HfMoC (Pnma)

The starting structure is that of Nb2C (Pnma), with Nb replaced by equal parts of Hf and Mo in one ordered arrangement.

We optimised the atoms and lattice with plane-wave PBE in GPAW, keeping the symmetry. We then ran r2SCAN (VASP) on the result. For comparison we relaxed it with the machine-learned potential MACE-MPA-0 and PBEsol (VASP).

Computing times, on virtual CPUs of a shared server
Method | k-points | One run
PBE (GPAW) | 3×10×7 | 2.9 min on 6 CPUs
PBEsol (VASP) | 3×10×7 | not given
r2SCAN (VASP) | 3×10×7 | not given
MACE-MPA-0 | n/a | under 1 s on 1 CPU
One run is the wall time to compute the 12-atom cell from scratch, at fixed geometry with those k-points, plus any analysis of its bands, orbitals and charges, which differs between methods.

The density of states is a broadened average over interpolated bands, and can be 20% or more from the value at the Fermi level itself. The formation energy's elemental references include diamond-cubic C.

The crystal is orthorhombic (Pnma). Its primitive cell in POSCAR format:
HfMoC
1.0
11.0083 0 0
0 3.1559 0
0 0 4.9517
C Mo Hf
4 4 4
Direct
0.381 0.25 0.0026
0.619 0.75 0.9974
0.881 0.25 0.4974
0.119 0.75 0.5026
0.5423 0.25 0.7659
0.0423 0.25 0.7341
0.4577 0.75 0.2341
0.9577 0.75 0.2659
0.2973 0.75 0.7363
0.7027 0.25 0.2637
0.7973 0.75 0.7637
0.2027 0.25 0.2363

Property | Method and value
Formation energy (eV/atom) | PBE gives −0.416, MACE-MPA-0 gives −0.411, PBEsol gives −0.450
Volume per atom (Å³) | PBE gives 14.34, MACE-MPA-0 gives 14.00, PBEsol gives 13.86
Bulk modulus (GPa) | MACE-MPA-0 gives 186
Density of states within 0.4 eV of E_F (states/eV per atom) | PBE gives 0.54, r2SCAN gives 0.49, PBEsol gives 0.52

It has no band gap in PBE, and the states at the Fermi level are mainly Mo d and Hf d.

At 0 K, MACE-MPA-0 finds no imaginary vibration in a supercell of 48 atoms.